Relaxed structures: HfS2

In HfS2, every Hf atom was replaced by Ti, Zr, Nb or Ta. Each began in the structure of HfS2, and the atoms and the lattice relaxed within its symmetry.

HfS2 (P-3m1), relaxed in PBE+D3(BJ) (our DFT code):
{"group": "P-3m1", "cell": {"a": 3.606, "c": 5.768}, "sites": [["Hf", "1a", 0, 0, 0], ["S", "2d", "1/3", "2/3", 0.2525]]}

ZrS2 (P-3m1), relaxed in PBE+D3(BJ) (our DFT code):
{"group": "P-3m1", "cell": {"a": 3.635, "c": 5.72}, "sites": [["S", "2d", "1/3", "2/3", 0.2554], ["Zr", "1a", 0, 0, 0]]}

TaS2 (P-3m1), held on the lattice of HfS2, relaxed in PBE+D3(BJ) (our DFT code):
{"group": "P-3m1", "cell": {"a": 3.606, "c": 5.767}, "sites": [["S", "2d", "1/3", "2/3", 0.2472], ["Ta", "1a", 0, 0, 0]]}

TaS2 (P-3m1), held on the lattice of HfS2, relaxed in r2SCAN+rVV10 (our DFT code):
{"group": "P-3m1", "cell": {"a": 3.63, "c": 5.879}, "sites": [["S", "2d", "1/3", "2/3", 0.2392], ["Ta", "1a", 0, 0, 0]]}

TaS2 (P-3m1), held on the lattice of HfS2, relaxed in LDA (SIESTA):
{"group": "P-3m1", "cell": {"a": 3.544, "c": 5.592}, "sites": [["S", "2d", "1/3", "2/3", 0.2542], ["Ta", "1a", 0, 0, 0]]}
